Relaxed structures: B4PAsSb2

Films of B4PAsSb2 with (11-20) faces were cut to different thicknesses. Each has the bulk's composition, and bare surfaces. The in-plane lattice was held at the bulk's, and all atoms relaxed.

The (11-20) surface of B4PAsSb2 (R3m), 3.5 Å film, relaxed in r2SCAN:
16
Lattice="11.6776 -0.0014 0 -1.0557 5.9912 0 0 0 14.7475" pbc="T T F"
Sb 2.545 1.4 6.177
Sb 7.91 4.261 6.161
As 4.706 5.809 6.477
P 11.06 2.805 6.763
B 5.866 4.264 7.11
B 2.791 5.819 7.101
B 0.519 1.337 7.171
B 9.217 2.758 7.184
B 6.394 1.268 7.638
B 3.319 2.823 7.646
B -0.009 4.333 7.577
B 8.689 5.754 7.563
P 10.533 5.8 7.985
As 5.234 2.813 8.27
Sb 8.438 1.265 8.587
Sb 2.018 4.395 8.571

The (11-20) surface of B4PAsSb2 (R3m), 3.5 Å film, relaxed in PBEsol:
16
Lattice="11.628 0 0 -1.0505 5.9617 0 0 0 14.7475" pbc="T T F"
Sb 2.534 1.391 6.175
Sb 7.873 4.234 6.166
As 4.684 5.773 6.471
P 11.014 2.794 6.763
B 5.844 4.244 7.121
B 2.778 5.795 7.11
B 0.526 1.339 7.178
B 9.176 2.748 7.192
B 6.37 1.263 7.627
B 3.303 2.814 7.638
B 0.001 4.32 7.57
B 8.651 5.729 7.556
P 10.489 5.775 7.984
As 5.209 2.792 8.277
Sb 8.398 1.253 8.582
Sb 2.009 4.372 8.572

The (11-20) surface of B4PAsSb2 (R3m), 5.2 Å film, relaxed in r2SCAN:
24
Lattice="11.6776 -0.0014 0 -1.0557 5.9912 0 0 0 16.495" pbc="T T F"
Sb 7.992 4.519 6.115
Sb 2.516 1.466 6.263
As 4.804 5.973 6.402
P 11.136 2.837 6.612
B 9.283 2.814 6.759
B 2.838 5.828 6.802
B 5.887 4.299 6.904
B 0.47 1.319 7.342
B 6.254 1.017 8.248
Sb 8.469 1.366 8.248
B 3.264 2.472 8.248
As 5.273 2.869 8.248
B -0.26 4.017 8.248
Sb 2.021 4.349 8.248
B 8.535 5.431 8.248
P 10.437 5.726 8.248
B 0.47 1.319 9.153
B 5.887 4.299 9.591
B 9.283 2.814 9.736
B 2.838 5.828 9.693
P 11.136 2.837 9.883
As 4.804 5.973 10.093
Sb 2.516 1.466 10.232
Sb 7.992 4.519 10.38

The (11-20) surface of B4PAsSb2 (R3m), 5.2 Å film, relaxed in PBEsol:
24
Lattice="11.628 0 0 -1.0505 5.9617 0 0 0 16.495" pbc="T T F"
Sb 7.944 4.514 6.141
Sb 2.489 1.447 6.25
As 4.787 5.936 6.408
P 11.097 2.822 6.614
B 9.241 2.831 6.783
B 2.836 5.832 6.881
B 5.868 4.302 6.995
B 0.485 1.323 7.361
B 6.223 0.98 8.248
Sb 8.441 1.363 8.248
B 3.244 2.408 8.248
As 5.245 2.822 8.248
B -0.282 3.977 8.248
Sb 2.002 4.3 8.248
B 8.517 5.398 8.248
P 10.404 5.694 8.248
B 0.485 1.323 9.134
B 5.868 4.302 9.5
B 2.836 5.832 9.614
B 9.241 2.831 9.712
P 11.097 2.822 9.881
As 4.787 5.936 10.087
Sb 2.489 1.447 10.245
Sb 7.944 4.514 10.354

The (11-20) surface of B4PAsSb2 (R3m), 7.0 Å film, relaxed in r2SCAN:
32
Lattice="11.6776 -0.0014 0 -1.0557 5.9912 0 0 0 18.2426" pbc="T T F"
Sb 2.555 1.52 6.104
Sb 8.017 4.534 6.096
As 4.795 5.98 6.43
P 11.148 2.923 6.676
B 9.255 2.833 6.834
B 2.795 5.835 6.784
B 5.892 4.29 6.909
B 0.482 1.273 7.059
B 3.236 2.519 8.112
B 8.627 5.521 8.144
As 5.253 2.892 8.231
B 6.255 1.04 8.263
Sb 8.484 1.387 8.256
B -0.173 4.07 8.318
Sb 2.077 4.408 8.265
P 10.534 5.88 8.27
B 0.355 1.074 9.925
Sb 2.605 1.413 9.977
P 11.062 2.884 9.973
B 5.727 4.035 9.98
Sb 7.956 4.382 9.986
As 4.725 5.888 10.012
B 9.155 2.525 10.099
B 2.708 5.515 10.131
B -0.046 4.268 11.184
B 6.42 1.294 11.333
B 8.727 5.829 11.409
B 3.323 2.839 11.459
P 10.62 5.919 11.567
As 5.322 2.984 11.813
Sb 8.545 1.539 12.147
Sb 2.027 4.516 12.138

The (11-20) surface of B4PAsSb2 (R3m), 7.0 Å film, relaxed in PBEsol:
32
Lattice="11.628 0 0 -1.0505 5.9617 0 0 0 18.2426" pbc="T T F"
Sb 2.535 1.522 6.114
Sb 7.981 4.523 6.105
As 4.778 5.955 6.441
P 11.104 2.909 6.707
B 2.781 5.819 6.8
B 9.212 2.831 6.854
B 5.873 4.272 6.925
B 0.485 1.266 7.087
B 3.224 2.501 8.11
B 8.593 5.484 8.147
As 5.234 2.872 8.233
B 6.226 1.028 8.272
Sb 8.445 1.374 8.259
B -0.171 4.051 8.336
Sb 2.067 4.387 8.271
P 10.493 5.84 8.279
B 0.354 1.071 9.907
Sb 2.593 1.406 9.971
P 11.018 2.86 9.964
B 5.701 4.009 9.97
Sb 7.92 4.355 9.983
As 4.709 5.852 10.009
B 9.118 2.504 10.095
B 2.699 5.482 10.132
B -0.04 4.247 11.156
B 6.398 1.291 11.317
B 3.306 2.839 11.443
B 8.686 5.812 11.389
P 10.579 5.89 11.536
As 5.303 2.974 11.801
Sb 8.507 1.542 12.138
Sb 2.009 4.503 12.129

The (11-20) surface of B4PAsSb2 (R3m), 8.7 Å film, relaxed in r2SCAN:
40
Lattice="11.6776 -0.0014 0 -1.0557 5.9912 0 0 0 19.9901" pbc="T T F"
Sb 2.559 1.544 6.113
Sb 8.035 4.569 6.108
As 5.862 0.005 6.418
P -0.511 2.941 6.676
B 2.808 5.852 6.744
B 9.281 2.857 6.796
B 5.902 4.312 6.919
B 0.494 1.289 7.088
B 3.224 2.536 8.14
Sb 8.49 1.41 8.19
As 5.257 2.898 8.239
Sb 2.068 4.421 8.192
B 8.626 5.543 8.169
B 6.269 1.046 8.265
B -0.17 4.063 8.349
P 10.54 5.887 8.32
B 0.334 1.056 9.995
Sb 2.613 1.429 9.995
B 9.172 2.563 9.995
P 11.075 2.944 9.995
B 5.724 4.045 9.995
Sb 7.977 4.417 9.995
B 2.734 5.554 9.995
As 4.738 5.93 9.995
B -0.17 4.063 11.641
B 6.269 1.046 11.725
P 10.54 5.887 11.671
Sb 8.49 1.41 11.8
B 3.224 2.536 11.85
As 5.257 2.898 11.751
Sb 2.068 4.421 11.798
B 8.626 5.543 11.821
B 0.494 1.289 12.902
B 5.902 4.312 13.071
B 9.281 2.857 13.194
B 2.808 5.852 13.246
P -0.511 2.941 13.314
As 5.862 0.005 13.572
Sb 2.559 1.544 13.877
Sb 8.035 4.569 13.882

The (11-20) surface of B4PAsSb2 (R3m), 8.7 Å film, relaxed in PBEsol:
40
Lattice="11.628 0 0 -1.0505 5.9617 0 0 0 19.9901" pbc="T T F"
Sb 2.539 1.548 6.128
Sb 7.997 4.558 6.122
As 5.843 0.011 6.433
P -0.502 2.926 6.705
B 9.242 2.856 6.817
B 2.797 5.838 6.763
B 5.882 4.295 6.941
B 0.497 1.282 7.119
B 3.209 2.517 8.147
Sb 8.453 1.4 8.195
As 5.235 2.878 8.247
Sb 2.056 4.4 8.197
B 8.59 5.507 8.178
B 6.242 1.036 8.276
P 10.498 5.849 8.333
B -0.17 4.044 8.365
B 0.327 1.05 9.995
Sb 2.595 1.421 9.995
B 9.137 2.546 9.995
P 11.033 2.926 9.995
B 5.697 4.02 9.995
Sb 7.938 4.391 9.995
B 2.725 5.524 9.995
As 4.722 5.897 9.995
B -0.17 4.044 11.625
B 6.242 1.036 11.714
As 5.235 2.878 11.743
P 10.498 5.849 11.657
Sb 8.453 1.4 11.795
B 3.209 2.517 11.843
Sb 2.056 4.4 11.794
B 8.59 5.507 11.812
B 0.497 1.282 12.871
B 5.882 4.295 13.049
B 9.242 2.856 13.173
B 2.797 5.838 13.227
P -0.502 2.926 13.285
As 5.843 0.011 13.558
Sb 2.539 1.548 13.862
Sb 7.997 4.558 13.868
